Mg8Pt2Bi3 (Cmmm)

The starting structure is a calculated one from the Alexandria database (agm005645610).

How was it computed?
Structure relaxed by PBEsol in our DFT code. Also run on that structure: the hybrid HSE06 (our DFT code). Relaxed separately: the machine-learned potential PET-OMat-S.

Computing times, on virtual CPUs of a shared AMD EPYC server
Method | k-points | One run
PBEsol (our DFT code) | 4×4×7 | 61 s on 1 CPU
r2SCAN (VASP) | 4×4×7 | not given
HLE17 (VASP) | 4×4×7 | not given
HSE06 (our DFT code) | 4×4×7 | 82 s on 8 CPUs
PET-OMat-S | n/a | under 1 s on 1 CPU
One run is the wall time to compute the 13-atom cell from scratch, at fixed geometry with those k-points, plus any analysis of its bands, orbitals and charges, which differs between methods.

HSE06 tends to make a metal's bands too wide and its moments too large, so a GGA is often nearer to measurement. The density of states is a broadened average over interpolated bands, and can be 20% or more from the value at the Fermi level itself.

Where are the atoms?
The crystal is orthorhombic (Cmmm). Its primitive cell in POSCAR format:
Mg8Pt2Bi3
1.0
4.4744 -7.4534 0
4.4744 7.4534 0
0 0 4.5619
Mg Pt Bi
8 2 3
Direct
0.8346 0.1654 0
0.1654 0.8346 0
0.6432 0.3568 0
0.3568 0.6432 0
0.0821 0.385 0.5
0.9179 0.615 0.5
0.385 0.0821 0.5
0.615 0.9179 0.5
0.737 0.263 0.5
0.263 0.737 0.5
0.5 0.5 0.5
0.2077 0.2077 0
0.7923 0.7923 0

What is known of its stability?
At 0 K, PBEsol finds no imaginary vibration at the zone centre, though PET-OMat-S finds it unstable, with imaginary vibration in a supercell of 26 atoms (down to 39i cm⁻¹).

What does the calculation predict?
Property | PBEsol | HSE06 | PET-OMat-S
Formation energy (eV/atom) | −0.367 | n/a | −0.366
Volume per atom (Å³) | 23.41 | n/a | 24.39
Bulk modulus (GPa) | 48 | n/a | 46
Density of states within 0.4 eV of E_F (states/eV per atom) | 0.34 | 0.29 | n/a
Shear modulus (GPa) | 21 | n/a | 19
Debye temperature from elasticity (K) | 209 | n/a | 197
Highest phonon at Γ (cm⁻¹) | 292 | n/a | 284

It has no band gap in PBEsol. It has none in HSE06 either.